Relaxed structures: CoAl

Biaxial strain was applied to CoAl in the (0001) plane. Positive strain is tensile. Indices refer to the conventional cell of the ordered crystal (R-3m). On the cubic axes of the simpler crystal in which Al and Co aren't told apart, (0001) is of the type {111}. The atoms and the rest of the lattice relaxed, so that the only stress is the imposed one.

CoAl (R-3m), -1% biaxial strain in the (0001) plane, spin-polarized, relaxed in PBE (VASP):
{"group": "R-3m", "cell": {"a": 2.683, "c": 24.609}, "sites": [["Al", "6c", 0, 0, 0.118], ["Co", "6c", 0, 0, 0.3716]]}

CoAl (R-3m), -0.5% biaxial strain in the (0001) plane, spin-polarized, relaxed in PBE (VASP):
{"group": "R-3m", "cell": {"a": 2.696, "c": 24.551}, "sites": [["Al", "6c", 0, 0, 0.118], ["Co", "6c", 0, 0, 0.3715]]}

CoAl (R-3m), +0.5% biaxial strain in the (0001) plane, spin-polarized, relaxed in PBE (VASP):
{"group": "R-3m", "cell": {"a": 2.723, "c": 24.44}, "sites": [["Al", "6c", 0, 0, 0.1179], ["Co", "6c", 0, 0, 0.3715]]}

CoAl (R-3m), +1% biaxial strain in the (0001) plane, spin-polarized, relaxed in PBE (VASP):
{"group": "R-3m", "cell": {"a": 2.737, "c": 24.387}, "sites": [["Al", "6c", 0, 0, 0.1178], ["Co", "6c", 0, 0, 0.3715]]}

CoAl (R-3m), +1% biaxial strain in the (0001) plane, other dimensions held, spin-polarized, relaxed in PBE (VASP):
{"group": "R-3m", "cell": {"a": 2.737, "c": 24.496}, "sites": [["Al", "6c", 0, 0, 0.1177], ["Co", "6c", 0, 0, 0.3714]]}
